Relaxed structures from a DFT study of C on N's site in GaN (P63mc)

They can include metastable forms and reference structures, such as a clean host or a free molecule. Learned potentials proposed many of the starting structures, and made any amorphous part.

A periodic cell (CGa36N35, charge +1, net moment 2 μB), relaxed in DD-RSH-CAM:
72
Lattice="9.5516 0 0 4.7758 8.2719 0 0 0 10.3689" pbc="T T T"
Ga 4.78 4.593 0
Ga 7.967 4.589 0.004
Ga 11.151 4.591 0
N 3.19 1.846 1.938
N 6.362 1.856 1.945
C 9.564 1.906 1.944
N 6.374 7.328 1.941
N 4.763 4.596 1.958
N 7.938 4.624 1.959
N 11.137 4.604 1.958
N 9.555 7.36 1.958
N 12.741 7.356 1.95
Ga 1.68 0.844 2.582
Ga 4.775 0.913 2.6
Ga 7.853 0.873 2.637
Ga 3.174 3.685 2.598
Ga 6.359 3.698 2.599
Ga 4.778 6.428 2.594
Ga 7.965 6.439 2.6
Ga 11.135 6.438 2.604
Ga 9.513 3.773 2.654
N 1.589 0.928 4.522
N 4.78 0.929 4.543
N 3.184 3.689 4.546
N 6.37 3.691 4.549
N 4.779 6.438 4.543
N 7.958 0.93 4.553
N 9.548 3.715 4.584
N 7.964 6.45 4.55
N 11.148 6.45 4.55
Ga 3.192 1.857 5.178
Ga 6.36 1.862 5.195
Ga 9.555 1.863 5.174
Ga 4.776 4.602 5.191
Ga 7.95 4.617 5.208
Ga 11.153 4.613 5.199
Ga 6.365 7.35 5.183
Ga 12.744 7.349 5.191
Ga 9.555 7.363 5.196
N 3.192 1.84 7.127
N 6.368 1.841 7.142
N 9.558 1.833 7.127
N 4.776 4.593 7.141
N 11.148 4.597 7.149
N 6.371 7.34 7.13
N 12.738 7.346 7.138
N 9.556 7.351 7.144
N 7.956 4.595 7.156
Ga 1.609 0.906 7.737
Ga 7.96 0.913 7.746
Ga 4.78 0.915 7.772
Ga 3.187 3.677 7.776
Ga 6.366 3.679 7.783
Ga 9.554 3.675 7.757
Ga 4.779 6.428 7.775
Ga 7.968 6.433 7.78
Ga 11.144 6.433 7.783
N 1.635 0.892 9.691
N 4.794 0.919 9.729
N 7.967 0.909 9.714
N 3.189 3.675 9.732
N 6.376 3.679 9.738
N 9.562 3.66 9.739
N 4.785 6.431 9.732
N 7.979 6.423 9.734
N 11.153 6.428 9.739
Ga 9.592 1.786 10.233
Ga 3.203 1.838 10.343
Ga 6.381 1.843 10.35
Ga 6.385 7.333 10.35
Ga 12.743 7.345 10.356
Ga 9.562 7.353 10.365

A periodic cell (CGa36N35, charge -1), relaxed in DD-RSH-CAM:
72
Lattice="9.5516 0 0 4.7758 8.2719 0 0 0 10.3689" pbc="T T T"
Ga 3.183 1.836 0.004
Ga 6.381 1.837 0.004
Ga 9.557 1.843 0.014
Ga 4.783 4.601 0.007
Ga 7.975 4.597 0.004
Ga 11.141 4.597 0.003
Ga 6.376 7.368 0.005
Ga 9.558 7.357 0.001
Ga 12.74 7.367 0.004
N 3.207 1.835 1.954
N 6.346 1.834 1.954
C 9.551 1.837 1.957
N 4.778 4.596 1.957
N 7.954 4.615 1.954
N 11.153 4.615 1.953
N 6.383 7.337 1.954
N 12.721 7.335 1.954
N 9.552 7.352 1.954
Ga 1.581 0.928 2.59
Ga 4.776 0.918 2.59
Ga 7.972 0.926 2.589
Ga 3.179 3.673 2.582
Ga 6.378 3.672 2.582
Ga 9.554 3.661 2.589
Ga 4.778 6.444 2.582
Ga 7.961 6.433 2.589
Ga 11.144 6.433 2.59
N 4.782 0.922 4.549
N 3.19 3.681 4.545
N 6.373 3.68 4.545
N 4.781 6.438 4.545
N 7.966 6.438 4.549
N 11.148 6.438 4.549
N 1.615 0.914 4.571
N 7.949 0.914 4.571
N 9.558 3.699 4.571
Ga 3.191 1.841 5.183
Ga 6.371 1.841 5.182
Ga 9.557 1.842 5.153
Ga 4.781 4.6 5.177
Ga 7.965 4.601 5.181
Ga 11.149 4.601 5.182
Ga 6.375 7.356 5.181
Ga 9.556 7.356 5.182
Ga 12.738 7.356 5.182
N 3.19 1.842 7.137
N 6.363 1.842 7.136
N 9.552 1.837 7.12
N 4.777 4.596 7.138
N 7.954 4.598 7.136
N 11.151 4.598 7.136
N 6.368 7.346 7.136
N 12.737 7.345 7.136
N 9.552 7.353 7.138
Ga 1.592 0.92 7.762
Ga 4.777 0.921 7.78
Ga 7.961 0.92 7.762
Ga 3.185 3.677 7.781
Ga 6.369 3.676 7.78
Ga 9.553 3.675 7.762
Ga 4.777 6.435 7.781
Ga 7.959 6.433 7.779
Ga 11.145 6.433 7.779
N 1.611 0.917 9.697
N 4.782 0.923 9.729
N 7.954 0.917 9.697
N 3.192 3.682 9.734
N 6.375 3.681 9.733
N 9.558 3.695 9.697
N 4.783 6.439 9.733
N 7.967 6.439 9.728
N 11.15 6.439 9.729

A periodic cell (CGa36N35, net moment 1 μB), relaxed in DD-RSH-CAM:
72
Lattice="9.5516 0 0 4.7758 8.2719 0 0 0 10.3689" pbc="T T T"
N 3.174 1.831 1.95
C 9.583 1.869 1.915
N 7.936 4.623 1.947
N 11.139 4.601 1.949
N 6.378 7.316 1.947
N 6.381 1.841 1.951
N 4.765 4.583 1.952
N 12.742 7.348 1.951
N 9.557 7.357 1.952
Ga 1.591 0.855 2.615
Ga 4.774 0.912 2.596
Ga 7.932 0.884 2.648
Ga 3.17 3.672 2.591
Ga 6.366 3.687 2.59
Ga 9.512 3.714 2.607
Ga 4.781 6.42 2.59
Ga 7.965 6.436 2.594
Ga 11.139 6.433 2.594
N 4.785 0.924 4.543
N 3.186 3.679 4.543
N 6.373 3.682 4.544
N 4.783 6.434 4.544
N 7.97 6.441 4.548
N 11.152 6.442 4.544
N 1.608 0.91 4.567
N 7.96 0.917 4.576
N 9.553 3.699 4.566
Ga 3.193 1.843 5.183
Ga 6.367 1.85 5.192
Ga 9.565 1.85 5.175
Ga 4.778 4.596 5.183
Ga 7.96 4.607 5.189
Ga 11.15 4.604 5.184
Ga 6.375 7.347 5.191
Ga 12.745 7.345 5.193
Ga 9.559 7.358 5.187
N 3.192 1.841 7.133
N 6.367 1.842 7.139
N 9.556 1.841 7.127
N 4.776 4.595 7.138
N 7.954 4.601 7.136
N 11.152 4.602 7.133
N 6.369 7.345 7.137
N 12.741 7.349 7.14
N 9.556 7.356 7.139
Ga 1.598 0.917 7.755
Ga 4.779 0.922 7.778
Ga 7.965 0.921 7.759
Ga 3.185 3.677 7.775
Ga 6.369 3.68 7.778
Ga 9.554 3.685 7.754
Ga 4.78 6.432 7.779
Ga 7.963 6.436 7.777
Ga 11.147 6.436 7.778
N 1.616 0.914 9.694
N 4.788 0.927 9.733
N 7.963 0.922 9.706
N 3.188 3.68 9.73
N 6.375 3.684 9.732
N 9.559 3.705 9.692
N 4.784 6.437 9.733
N 7.972 6.443 9.727
N 11.154 6.444 9.732
Ga 9.572 1.854 10.315
Ga 3.185 1.838 10.355
Ga 6.384 1.843 10.356
Ga 4.779 4.598 10.366
Ga 7.971 4.604 10.361
Ga 11.143 4.601 10.358
Ga 6.378 7.36 10.361
Ga 9.56 7.359 10.364
Ga 12.747 7.365 10.359
